Crystal record: Ta4Ti2C3 (P3m1)

This crystal was built from Ta4Nb2C3 (P3m1; itself made from Ta2C by substitution) by replacing Nb by Ti.

How was it computed?
Our DFT code relaxed the cell in r2SCAN, with our DFT code's soft PAW datasets, plane waves to 500 eV, Gaussian smearing of 0.1 eV. That geometry also served for the hybrid HSE06 (our DFT code). A copy was also relaxed with PBEsol (our DFT code).

Computing times, on virtual CPUs of a shared AMD EPYC server
Method | k-points | One run
r2SCAN (our DFT code) | 13×13×2 | 61 s on 1 CPU
PBEsol (our DFT code) | 13×13×2 | 35 s on 1 CPU
r2SCAN-L (VASP) | 13×13×2 | not given
r2SCAN+SOC (our DFT code) | 13×13×2 | 2.4 min on 1 CPU
HSE06 (our DFT code) | 12×12×2 | 69 s on 4 CPUs
HSE12s+SOC (our DFT code) | 12×12×2 | 3 min on 16 CPUs
One run is the wall time to compute the 9-atom cell from scratch, at fixed geometry with those k-points, plus any analysis of its bands, orbitals and charges, which differs between methods.

The formation energy's elemental references include diamond-cubic C. HSE06 tends to make a metal's bands too wide and its moments too large, so a GGA is often nearer to measurement. The density of states is a broadened average over interpolated bands, and can be 20% or more from the value at the Fermi level itself.

Where are the atoms?
The crystal is trigonal (P3m1). Its primitive cell in JSON:
{"lattice_angstrom": [[3.0888, 0.0, 0.0], [-1.5444, 2.675, 0.0], [0.0, 0.0, 14.7673]], "species": ["C", "C", "C", "Ti", "Ti", "Ta", "Ta", "Ta", "Ta"], "fractional": [[0.3333, 0.6667, 0.0003], [0.3333, 0.6667, 0.3323], [0.3333, 0.6667, 0.6647], [0.0, 0.0, 0.2516], [0.0, 0.0, 0.5836], [0.6667, 0.3333, 0.086], [0.6667, 0.3333, 0.4174], [0.6667, 0.3333, 0.7489], [0.0, 0.0, 0.9151]]}

What does the calculation predict?
Formation energy (eV/atom): r2SCAN gives −0.725, PBEsol gives −0.653
Volume per atom (Å³): r2SCAN gives 13.56, PBEsol gives 13.31
Density of states at E_F (states/eV per atom): r2SCAN gives 0.70, HSE06 gives 0.57, PBEsol gives 0.76
Highest phonon at Γ (cm⁻¹): PBEsol gives 672

It has no band gap in r2SCAN, and the states at the Fermi level are mainly Ta d and Ti d. It has none in HSE06 or HSE12s+SOC either.

What is known of its stability?
At 0 K, PBEsol finds it unstable, with imaginary vibration at the zone centre (down to 66i cm⁻¹).